Relaxed structures: Ca2Si

Shear strain was applied to Ca2Si between [100] and [010]. The strain is the decrease of the right angle between them, in hundredths of a radian. Only the atoms relaxed in the strained cells.

Ca2Si (Pnma), relaxed in PBE+D3(BJ) (CP2K):
{"group": "Pnma", "cell": {"a": 7.496, "b": 4.816, "c": 8.958}, "sites": [["Ca", "4c", 0.0181, 0.25, 0.1809], ["Ca", "4c", 0.1579, 0.25, 0.5759], ["Si", "4c", 0.2481, 0.75, 0.3969]]}

Ca2Si (Pnma), +1.8% shear strain between [100] and [010], relaxed in PBEsol (our DFT code):
{"group": "P2_1/c", "cell": {"a": 4.787, "b": 8.933, "c": 7.458, "beta": 91.03}, "sites": [["Ca", "4e", 0.2498, 0.6811, 0.4806], ["Ca", "4e", 0.25, 0.0744, 0.3428], ["Si", "4e", 0.2502, 0.1044, 0.7481]]}

Ca2Si (Pnma), +1.8% shear strain between [100] and [010], relaxed in r2SCAN (our DFT code):
{"group": "P2_1/c", "cell": {"a": 4.818, "b": 9.005, "c": 7.617, "beta": 91.03}, "sites": [["Ca", "4e", 0.2497, 0.075, 0.3463], ["Ca", "4e", 0.2501, 0.6776, 0.4807], ["Si", "4e", 0.2505, 0.1041, 0.7465]]}

Ca2Si (Pnma), +3.6% shear strain between [100] and [010], relaxed in PBEsol (our DFT code):
{"group": "P2_1/c", "cell": {"a": 4.788, "b": 8.933, "c": 7.459, "beta": 92.06}, "sites": [["Ca", "4e", 0.2495, 0.6811, 0.4806], ["Ca", "4e", 0.2499, 0.0744, 0.3428], ["Si", "4e", 0.2504, 0.1044, 0.7479]]}

Ca2Si (Pnma), +3.6% shear strain between [100] and [010], relaxed in r2SCAN (our DFT code):
{"group": "P2_1/c", "cell": {"a": 4.819, "b": 9.005, "c": 7.618, "beta": 92.06}, "sites": [["Ca", "4e", 0.2493, 0.075, 0.3463], ["Ca", "4e", 0.2502, 0.6776, 0.4806], ["Si", "4e", 0.2509, 0.1042, 0.7464]]}

Ca2Si (Pnma), +5.4% shear strain between [100] and [010], relaxed in PBEsol (our DFT code):
{"group": "P2_1/c", "cell": {"a": 4.789, "b": 8.933, "c": 7.461, "beta": 93.09}, "sites": [["Ca", "4e", 0.2493, 0.681, 0.4805], ["Ca", "4e", 0.2499, 0.0745, 0.3429], ["Si", "4e", 0.2506, 0.1045, 0.7477]]}

Ca2Si (Pnma), +5.4% shear strain between [100] and [010], relaxed in r2SCAN (our DFT code):
{"group": "P2_1/c", "cell": {"a": 4.82, "b": 9.005, "c": 7.62, "beta": 93.09}, "sites": [["Ca", "4e", 0.249, 0.075, 0.3464], ["Ca", "4e", 0.2503, 0.6776, 0.4804], ["Si", "4e", 0.2514, 0.1043, 0.7461]]}

Ca2Si (Pnma), +5.4% shear strain between [100] and [010], relaxed in PBE+D3(BJ) (CP2K):
{"group": "P2_1/c", "cell": {"a": 4.818, "b": 8.959, "c": 7.498, "beta": 93.09}, "sites": [["Ca", "4e", 0.2493, 0.6809, 0.4819], ["Ca", "4e", 0.2499, 0.076, 0.3423], ["Si", "4e", 0.2503, 0.1031, 0.7477]]}
